Relaxed structures: ZrAl2Sn

In ZrAl2Sn, every Sn atom was replaced by Zn, Ge or Pb. Each began in the structure of ZrAl2Sn, and the atoms and the lattice relaxed within its symmetry.

ZrAl2Pb (Pmm2), held on the lattice of ZrAl2Sn, relaxed in PBE (VASP):
{"group": "Pmm2", "cell": {"a": 3.077, "b": 5.077, "c": 5.177}, "sites": [["Al", "1b", 0, 0.5, 0.6548], ["Al", "1d", 0.5, 0.5, 0.1857], ["Pb", "1a", 0, 0, 0.9986], ["Zr", "1c", 0.5, 0, 0.4941]]}
